Relaxed structures: MoN

In MoN, every Mo atom was replaced by Sc, Ti or In. Each began in the structure of MoN, and the atoms and the lattice relaxed within its symmetry.

MoN (P-6m2), relaxed in r2SCAN+rVV10:
{"group": "P-6m2", "cell": {"a": 2.855, "c": 2.839}, "sites": [["Mo", "1e", "2/3", "1/3", 0], ["N", "1b", 0, 0, 0.5]]}

ScN (P-6m2), unstable to distortion according to a learned potential, relaxed in r2SCAN:
{"group": "P-6m2", "cell": {"a": 3.092, "c": 2.815}, "sites": [["N", "1b", 0, 0, 0.5], ["Sc", "1e", "2/3", "1/3", 0]]}

ScN (P-6m2), unstable to distortion according to a learned potential, relaxed in r2SCAN+rVV10:
{"group": "P-6m2", "cell": {"a": 3.085, "c": 2.81}, "sites": [["N", "1b", 0, 0, 0.5], ["Sc", "1e", "2/3", "1/3", 0]]}

TiN (P-6m2), spin-polarized, relaxed in r2SCAN+rVV10:
{"group": "P-6m2", "cell": {"a": 2.88, "c": 2.705}, "sites": [["N", "1b", 0, 0, 0.5], ["Ti", "1e", "2/3", "1/3", 0]]}

TiN (P-6m2), spin-polarized, relaxed in HSE06:
{"group": "P-6m2", "cell": {"a": 2.871, "c": 2.706}, "sites": [["N", "1b", 0, 0, 0.5], ["Ti", "1e", "2/3", "1/3", 0]]}

InN (P-6m2), unstable to distortion according to a learned potential, relaxed in r2SCAN+rVV10:
{"group": "P-6m2", "cell": {"a": 3.205, "c": 2.91}, "sites": [["In", "1e", "2/3", "1/3", 0], ["N", "1b", 0, 0, 0.5]]}

TiN (P-6m2), held on the lattice of MoN, spin-polarized, relaxed in LDA:
{"group": "P-6m2", "cell": {"a": 2.83, "c": 2.809}, "sites": [["N", "1b", 0, 0, 0.5], ["Ti", "1e", "2/3", "1/3", 0]]}

TiN (P-6m2), held on the lattice of MoN, spin-polarized, relaxed in r2SCAN+rVV10:
{"group": "P-6m2", "cell": {"a": 2.855, "c": 2.839}, "sites": [["N", "1b", 0, 0, 0.5], ["Ti", "1e", "2/3", "1/3", 0]]}

TiN (P-6m2), held on the lattice of MoN, spin-polarized, relaxed in HSE06:
{"group": "P-6m2", "cell": {"a": 2.839, "c": 2.82}, "sites": [["N", "1b", 0, 0, 0.5], ["Ti", "1e", "2/3", "1/3", 0]]}
